ZrRe3S5Te3 (P3m1)

ZrRe3S5Te3 was modelled from ZrMo3S5Te3 (P3m1; itself made from MoS2 by substitution) by replacing Mo by Re.

How was it computed?
We optimised the atoms and lattice with plane-wave r2SCAN+D3(BJ) in VASP, keeping the symmetry. For comparison we relaxed it with rev-vdW-DF2 (VASP).

Computing times, on virtual CPUs of a shared Intel Xeon server
Method | k-points | One run
r2SCAN+D3(BJ) (VASP) | 12×12×1 | not given
r2SCAN+D3(BJ) (GPAW) | 12×12×1 | 15 min on 8 CPUs
rev-vdW-DF2 (VASP) | 12×12×1 | not given
One run is the wall time to compute the 12-atom cell from scratch, at fixed geometry with those k-points, plus any analysis of its bands, orbitals and charges, which differs between methods.

A machine-learned potential finds that this structure, once disturbed, distorts and gains at least 26 meV per atom. The formation energy's elemental references include the S8 molecule. The density of states is a broadened average over interpolated bands, and can be 20% or more from the value at the Fermi level itself.

Where are the atoms?
data_ZrRe3S5Te3
_symmetry_space_group_name_H-M 'P3m1'
_symmetry_Int_Tables_number 156
_cell_length_a 3.415
_cell_length_b 3.415
_cell_length_c 25.352
_cell_angle_alpha 90
_cell_angle_beta 90
_cell_angle_gamma 120
loop_
_atom_site_label
_atom_site_fract_x
_atom_site_fract_y
_atom_site_fract_z
S1 0.6667 0.3333 0.3104
S2 0.3333 0.6667 0.1909
S3 0.3333 0.6667 0.0803
S4 0.6667 0.3333 0.8056
S5 0.3333 0.6667 0.56
Zr1 0.3333 0.6667 0.8667
Re1 0.6667 0.3333 0.1357
Re2 0.3333 0.6667 0.3634
Re3 0.6667 0.3333 0.6129
Te1 0.6667 0.3333 0.4363
Te2 0.3333 0.6667 0.6859
Te3 0.6667 0.3333 0.952

What does the calculation predict?
Method | Formation energy (eV/atom) | Volume per atom (Å³) | Density of states within 0.4 eV of E_F (states/eV per atom)
r2SCAN+D3(BJ) | −0.409 | 21.34 | 0.76
rev-vdW-DF2 | −0.383 | 20.87 | 0.82

It has no band gap in r2SCAN+D3(BJ), and the states at the Fermi level are mainly Re d.